Relaxed structures: Cs2PbCl6

Films of Cs2PbCl6 with (110) faces were cut to different thicknesses. Each has the bulk's composition, and bare surfaces. The in-plane lattice was held at the bulk's, and all atoms relaxed.

Cs2PbCl6 (Fm-3m), relaxed in PBE (GPAW):
{"group": "Fm-3m", "cell": {"a": 10.804}, "sites": [["Cl", "24e", 0, 0, 0.2378], ["Cs", "8c", 0.25, 0.25, 0.25], ["Pb", "4a", 0, 0, 0]]}

The (110) surface of Cs2PbCl6 (Fm-3m), 3.8 Å film, relaxed in PBE (GPAW):
9
Lattice="7.6398 0 0 0 10.8043 0 0 0 16.6394" pbc="T T F"
Cl 1.967 5.402 6.526
Cl 5.672 5.402 6.526
Cl 3.82 2.817 8.32
Cs 0 3.092 8.32
Pb 3.82 5.402 8.32
Cs 0 7.712 8.32
Cl 3.82 7.987 8.32
Cl 1.967 5.402 10.113
Cl 5.672 5.402 10.113

The (110) surface of Cs2PbCl6 (Fm-3m), 7.6 Å film, relaxed in PBE (GPAW):
18
Lattice="7.6398 0 0 0 10.8043 0 0 0 20.4632" pbc="T T F"
Cl 1.921 5.402 6.636
Cl 5.719 5.402 6.636
Pb 3.82 5.402 8.322
Cl 3.82 2.831 8.386
Cl 3.82 7.973 8.386
Cs 0 2.895 8.504
Cs 0 7.91 8.504
Cl 1.769 0 10.212
Cl 5.871 0 10.212
Cl 2.051 5.402 10.252
Cl 5.589 5.402 10.252
Cs 3.82 2.507 11.959
Cs 3.82 8.297 11.959
Pb 0 0 12.141
Cl 0 2.571 12.077
Cl 0 8.233 12.077
Cl 1.899 0 13.827
Cl 5.741 0 13.827

The (110) surface of Cs2PbCl6 (Fm-3m), 11.5 Å film, relaxed in PBE (GPAW):
27
Lattice="7.6398 0 0 0 10.8043 0 0 0 24.2871" pbc="T T F"
Cl 1.926 5.402 6.564
Cl 5.714 5.402 6.564
Pb 3.82 5.402 8.258
Cl 3.82 2.832 8.37
Cl 3.82 7.972 8.37
Cs 0 2.92 8.482
Cs 0 7.884 8.482
Cl 2.031 5.402 10.164
Cl 5.609 5.402 10.164
Cl 1.801 0 10.311
Cl 5.838 0 10.311
Pb 0 0 12.144
Cl 0 2.572 12.144
Cs 3.82 2.758 12.144
Cs 3.82 8.046 12.144
Cl 0 8.232 12.144
Cl 1.801 0 13.977
Cl 5.838 0 13.977
Cl 2.031 5.402 14.123
Cl 5.609 5.402 14.123
Cs 0 2.92 15.806
Cs 0 7.884 15.806
Cl 3.82 2.832 15.917
Cl 3.82 7.972 15.917
Pb 3.82 5.402 16.029
Cl 1.926 5.402 17.723
Cl 5.714 5.402 17.723

The (110) surface of Cs2PbCl6 (Fm-3m), 15.3 Å film, relaxed in PBE (GPAW):
36
Lattice="7.6398 0 0 0 10.8043 0 0 0 28.111" pbc="T T F"
Cl 1.927 5.402 6.571
Cl 5.712 5.402 6.571
Pb 3.82 5.402 8.266
Cl 3.82 2.834 8.374
Cl 3.82 7.971 8.374
Cs 0 2.919 8.47
Cs 0 7.886 8.47
Cl 1.796 0 10.24
Cl 5.844 0 10.24
Cl 2.033 5.402 10.176
Cl 5.607 5.402 10.176
Pb 0 0 12.083
Cl 0 2.571 12.114
Cs 3.82 2.734 12.119
Cs 3.82 8.07 12.119
Cl 0 8.233 12.114
Cl 1.824 0 13.889
Cl 5.816 0 13.889
Cl 1.996 5.402 14.222
Cl 5.644 5.402 14.222
Cs 0 2.668 15.992
Cl 3.82 2.831 15.997
Pb 3.82 5.402 16.028
Cl 3.82 7.973 15.997
Cs 0 8.136 15.992
Cl 1.787 0 17.935
Cl 5.853 0 17.935
Cl 2.024 5.402 17.871
Cl 5.615 5.402 17.871
Cs 3.82 2.483 19.64
Cs 3.82 8.321 19.64
Cl 0 2.568 19.737
Cl 0 8.236 19.737
Pb 0 0 19.845
Cl 1.893 0 21.54
Cl 5.747 0 21.54
